Relaxed structures: SrRu2O6

In SrRu2O6, every O atom was replaced by S or Se. Each began in the structure of SrRu2O6, and the atoms and the lattice relaxed within its symmetry.

SrRu2O6 (P-31m), relaxed in vdW-DF3-opt1 (Quantum ESPRESSO):
{"group": "P-31m", "cell": {"a": 5.262, "c": 5.014}, "sites": [["O", "6k", 0, 0.3841, 0.2952], ["Ru", "2d", "1/3", "2/3", 0.5], ["Sr", "1a", 0, 0, 0]]}

SrRu2O6 (P-31m), relaxed in AM05 (Quantum ESPRESSO):
{"group": "P-31m", "cell": {"a": 5.25, "c": 5.134}, "sites": [["O", "6k", 0, 0.3838, 0.3007], ["Ru", "2d", "1/3", "2/3", 0.5], ["Sr", "1a", 0, 0, 0]]}

SrRu2O6 (P-31m), relaxed in LAK (VASP):
{"group": "P-31m", "cell": {"a": 5.324, "c": 5.095}, "sites": [["O", "6k", 0, 0.3855, 0.2967], ["Ru", "2d", "1/3", "2/3", 0.5], ["Sr", "1a", 0, 0, 0]]}

SrRu2O6 (P-31m), relaxed in vdW-DF-cx (SIESTA):
{"group": "P-31m", "cell": {"a": 5.278, "c": 5.065}, "sites": [["O", "6k", 0, 0.3859, 0.295], ["Ru", "2d", "1/3", "2/3", 0.5], ["Sr", "1a", 0, 0, 0]]}

SrRu2S6 (P-31m), relaxed in PBEsol (VASP):
{"group": "P-31m", "cell": {"a": 6.561, "c": 4.462}, "sites": [["Ru", "2d", "1/3", "2/3", 0.5], ["S", "6k", 0, 0.4044, 0.2141], ["Sr", "1a", 0, 0, 0]]}

SrRu2S6 (P-31m), relaxed in vdW-DF3-opt1 (Quantum ESPRESSO):
{"group": "P-31m", "cell": {"a": 6.578, "c": 4.535}, "sites": [["Ru", "2d", "1/3", "2/3", 0.5], ["S", "6k", 0, 0.4023, 0.2171], ["Sr", "1a", 0, 0, 0]]}

SrRu2S6 (P-31m), relaxed in AM05 (Quantum ESPRESSO):
{"group": "P-31m", "cell": {"a": 6.559, "c": 4.467}, "sites": [["Ru", "2d", "1/3", "2/3", 0.5], ["S", "6k", 0, 0.405, 0.2148], ["Sr", "1a", 0, 0, 0]]}

SrRu2S6 (P-31m), relaxed in vdW-DF-cx (SIESTA):
{"group": "P-31m", "cell": {"a": 6.594, "c": 4.56}, "sites": [["Ru", "2d", "1/3", "2/3", 0.5], ["S", "6k", 0, 0.4018, 0.2176], ["Sr", "1a", 0, 0, 0]]}

SrRu2Se6 (P-31m), relaxed in PBEsol (VASP):
{"group": "P-31m", "cell": {"a": 6.865, "c": 4.89}, "sites": [["Ru", "2d", "1/3", "2/3", 0.5], ["Se", "6k", 0, 0.3976, 0.2289], ["Sr", "1a", 0, 0, 0]]}

SrRu2Se6 (P-31m), relaxed in vdW-DF3-opt1 (Quantum ESPRESSO):
{"group": "P-31m", "cell": {"a": 6.854, "c": 4.933}, "sites": [["Ru", "2d", "1/3", "2/3", 0.5], ["Se", "6k", 0, 0.3957, 0.2299], ["Sr", "1a", 0, 0, 0]]}

SrRu2Se6 (P-31m), relaxed in AM05 (Quantum ESPRESSO):
{"group": "P-31m", "cell": {"a": 6.861, "c": 4.903}, "sites": [["Ru", "2d", "1/3", "2/3", 0.5], ["Se", "6k", 0, 0.3984, 0.2298], ["Sr", "1a", 0, 0, 0]]}

SrRu2Se6 (P-31m), relaxed in LAK (VASP):
{"group": "P-31m", "cell": {"a": 7.059, "c": 4.968}, "sites": [["Ru", "2d", "1/3", "2/3", 0.5], ["Se", "6k", 0, 0.3991, 0.2227], ["Sr", "1a", 0, 0, 0]]}

SrRu2Se6 (P-31m), relaxed in vdW-DF-cx (SIESTA):
{"group": "P-31m", "cell": {"a": 6.891, "c": 5.104}, "sites": [["Ru", "2d", "1/3", "2/3", 0.5], ["Se", "6k", 0, 0.3938, 0.2343], ["Sr", "1a", 0, 0, 0]]}
